Tetragonal Sn4CdS5 from first principles

Sn4CdS5 was built from Mg4CdS5 (I-4m2; itself made from CdZn4Se5 by substitution) by replacing Mg by Sn.

How was it computed?
We optimised the atoms and lattice with plane-wave PBEsol in VASP, keeping the symmetry. For comparison we relaxed it with the machine-learned potential SevenNet-0.

Computing times, on virtual CPUs of a shared server
Method | k-points | One run
PBEsol (VASP) | 6×6×6 | 4.1 min on 1 CPU
HSE06 (VASP) | 3×3×3 | 5 min on 4 CPUs
SevenNet-0 | n/a | under 1 s on 1 CPU
One run is the wall time to compute the 10-atom cell from scratch, at fixed geometry with those k-points, plus any analysis of its bands, orbitals and charges, which differs between methods.

The cell's proportions changed by 22% as it relaxed. A machine-learned potential finds that this structure, once disturbed, distorts and gains at least 132 meV per atom. The formation energy's elemental references include the S8 molecule.

What does the calculation predict?
Property | Method and value
Formation energy (eV/atom) | PBEsol gives −0.216, SevenNet-0 gives −0.303
Volume per atom (Å³) | PBEsol gives 30.01, SevenNet-0 gives 32.27
Highest TO phonon at Γ (cm⁻¹) | PBEsol gives 264, SevenNet-0 gives 264

It has no band gap in PBEsol.

What is known of its stability?
At 0 K, PBEsol finds it unstable, with imaginary vibration at the zone centre (down to 83i cm⁻¹).

Where are the atoms?
data_Sn4CdS5
_symmetry_space_group_name_H-M 'I-4m2'
_symmetry_Int_Tables_number 119
_cell_length_a 4.122
_cell_length_b 4.122
_cell_length_c 35.323
_cell_angle_alpha 90
_cell_angle_beta 90
_cell_angle_gamma 90
loop_
_atom_site_label
_atom_site_fract_x
_atom_site_fract_y
_atom_site_fract_z
Sn1 0 0 0.0934
Sn2 0 0 0.3022
S1 0 0.5 0.25
S2 0.5 0 0.1461
S3 0 0.5 0.0419
Cd1 0 0 0.5

Cd has 4 S at 2.54 Å; Sn has 4 S at 2.75 to 2.78 Å.